SrMgSe2 (P4/mmm)

SrMgSe2 was built from MgSe (Fm-3m) by replacing 50% of the Mg by Sr in an ordered pattern.

r2SCAN: meta-GGA DFT (VASP), gave the structure
HSE06@PBE: hybrid DFT (GPAW), at the r2SCAN geometry
PBEsol: plane-wave DFT (VASP), relaxed for itself
PET-OMAD-S: machine-learned potential, relaxed for itself

Computing times, on virtual CPUs of a shared Intel Xeon server
Method | k-points | One run
r2SCAN (VASP) | 7×7×5 | not given
r2SCAN (GPAW) | 7×7×5 | 54 s on 8 CPUs
PBEsol (VASP) | 7×7×5 | not given
GLLB-SC (GPAW) | 7×7×5 | 33 s on 2 CPUs
revTPSS (VASP) | 7×7×5 | not given
HSE06@PBE (GPAW) | 4×4×3 | 40 s on 2 CPUs
PET-OMAD-S | n/a | under 1 s on 1 CPU
One run is the wall time to compute the 4-atom cell from scratch, at fixed geometry with those k-points, plus any analysis of its bands, orbitals and charges, which differs between methods.

The crystal is tetragonal (P4/mmm). Its primitive cell in extended XYZ format, in Å:
4
Lattice="2.977 0 2.977 2.977 0 -2.977 0 5.949 0" pbc="T T T"
Sr 0 0 0
Mg 2.977 2.975 0
Se 0 2.975 0
Se 2.977 0 0

Sr has 6 Se at 2.97 to 2.98 Å; Mg has 6 Se at 2.97 to 2.98 Å.

At 0 K, PBEsol finds it unstable, with imaginary vibration at the zone centre (down to 48i cm⁻¹).

Band gap (eV): r2SCAN gives 1.54, HSE06@PBE gives 1.76, PBEsol gives 0.89
Formation energy (eV/atom): r2SCAN gives −1.742, PBEsol gives −1.516, PET-OMAD-S gives −1.529
Volume per atom (Å³): r2SCAN gives 26.36, PBEsol gives 25.71, PET-OMAD-S gives 25.68
Bulk modulus (GPa): PBEsol gives 52, PET-OMAD-S gives 53
Harmonic-mean electron mass (m_e): PBEsol gives 0.117
Harmonic-mean hole mass (m_e): r2SCAN gives 0.37, PBEsol gives 0.30
Shear modulus (GPa): PBEsol gives 32, PET-OMAD-S gives 31
Debye temperature from elasticity (K): PBEsol gives 304, PET-OMAD-S gives 299
Highest TO phonon at Γ (cm⁻¹): PBEsol gives 208, PET-OMAD-S gives 208

In r2SCAN the gap is direct; the valence edge is mainly Se p; the conduction edge is mainly Mg s and Se s. GLLB-SC in the program GPAW disagrees on the band gap, giving 2.90 eV.